Relaxed structures: InGa3As4

Biaxial strain was applied to InGa3As4 in the (001) plane. Positive strain is tensile. The atoms and the rest of the lattice relaxed, so that the only stress is the imposed one.

InGa3As4 (P-43m), relaxed in PBEsol:
{"group": "P-43m", "cell": {"a": 5.767}, "sites": [["As", "4e", 0.2405, 0.2405, 0.2405], ["Ga", "3d", 0, 0, 0.5], ["In", "1b", 0.5, 0.5, 0.5]]}

InGa3As4 (P-43m), -2.4% biaxial strain in the (001) plane, relaxed in PBEsol:
{"group": "P-42m", "cell": {"a": 5.629, "c": 5.898}, "sites": [["As", "4n", 0.2597, 0.2597, 0.7404], ["Ga", "1d", 0.5, 0.5, 0], ["Ga", "2f", 0, 0.5, 0.5], ["In", "1a", 0, 0, 0]]}

InGa3As4 (P-43m), -1.2% biaxial strain in the (001) plane, relaxed in PBEsol:
{"group": "P-42m", "cell": {"a": 5.698, "c": 5.833}, "sites": [["As", "4n", 0.2596, 0.2596, 0.7405], ["Ga", "1d", 0.5, 0.5, 0], ["Ga", "2f", 0, 0.5, 0.5], ["In", "1a", 0, 0, 0]]}

InGa3As4 (P-43m), +1.2% biaxial strain in the (001) plane, relaxed in PBEsol:
{"group": "P-42m", "cell": {"a": 5.836, "c": 5.702}, "sites": [["As", "4n", 0.2594, 0.2594, 0.7406], ["Ga", "1d", 0.5, 0.5, 0], ["Ga", "2f", 0, 0.5, 0.5], ["In", "1a", 0, 0, 0]]}

InGa3As4 (P-43m), +2.4% biaxial strain in the (001) plane, relaxed in PBEsol:
{"group": "P-42m", "cell": {"a": 5.905, "c": 5.634}, "sites": [["As", "4n", 0.2593, 0.2593, 0.7406], ["Ga", "1d", 0.5, 0.5, 0], ["Ga", "2f", 0, 0.5, 0.5], ["In", "1a", 0, 0, 0]]}

InGa3As4 (P-43m), +2.4% biaxial strain in the (001) plane, other dimensions held, relaxed in PBEsol:
{"group": "P-42m", "cell": {"a": 5.905, "c": 5.767}, "sites": [["As", "4n", 0.2592, 0.2592, 0.7409], ["Ga", "1d", 0.5, 0.5, 0], ["Ga", "2f", 0, 0.5, 0.5], ["In", "1a", 0, 0, 0]]}
